Crystal record: WAs2 (P6422)

WAs2 was modelled from TaSi2 (P6422) by replacing Si by As, then replacing Ta by W.

Method
Structure relaxed by PBEsol in our DFT code. Relaxed separately: the machine-learned potential PET-OMat-S, r2SCAN (VASP) and the hybrid HISS (our DFT code).

Computing times, on virtual CPUs of a shared AMD EPYC server
Method | k-points | One run
PBEsol (our DFT code) | 7×7×4 | 24 s on 1 CPU
v2-sregTM (VASP) | 7×7×4 | not given
r2SCAN (VASP) | 7×7×4 | not given
HISS (our DFT code) | 7×7×4 | 45 s on 6 CPUs
HSE06 (our DFT code) | 7×7×4 | 61 s on 6 CPUs
G0W0@PBEsol (VASP) | 6×6×4 | not given
PET-OMat-S | n/a | 1 s on 1 CPU
One run is the wall time to compute the 9-atom cell from scratch, at fixed geometry with those k-points, plus any analysis of its bands, orbitals and charges, which differs between methods. G0W0@PBEsol (VASP) takes its exchange and screening from every second k-point along each axis.

A machine-learned potential finds that this structure, once disturbed, distorts and gains at least 174 meV per atom. HISS tends to make a metal's bands too wide and its moments too large, so a GGA is often nearer to measurement. HISS is a doubly range-separated hybrid on PBE, with exact exchange only at middle range. The density of states is a broadened average over interpolated bands, and can be 20% or more from the value at the Fermi level itself.

Structure
The crystal is hexagonal, P6422 (No. 181), with a = 4.685 Å, c = 7.537 Å. Its sites are As 6i (0.1684, 0.3367, 0); W 3c (1/2, 0, 0).

Properties
Property | Method and value
Formation energy (eV/atom) | PBEsol gives 0.305, PET-OMat-S gives 0.398, r2SCAN gives 0.463
Volume per atom (Å³) | PBEsol gives 15.92, PET-OMat-S gives 16.51, r2SCAN gives 16.23, HISS gives 15.74
Density of states at E_F (states/eV per atom) | PBEsol gives 0.48, r2SCAN gives 0.45, HISS gives 0.36
Highest phonon at Γ (cm⁻¹) | PBEsol gives 242, PET-OMat-S gives 228, r2SCAN gives 238, HISS gives 257

It has no band gap in PBEsol, and the states at the Fermi level are mainly W d. It has none in HISS or HSE06 either.

Experiment
A sample of this composition has been made, with a cell that fits C2/m (Taylor et al., 1965).

Stability
At 0 K, PBEsol finds it unstable, with imaginary vibration at the zone centre (down to 86i cm⁻¹). In PBEsol it is unstable against its elements.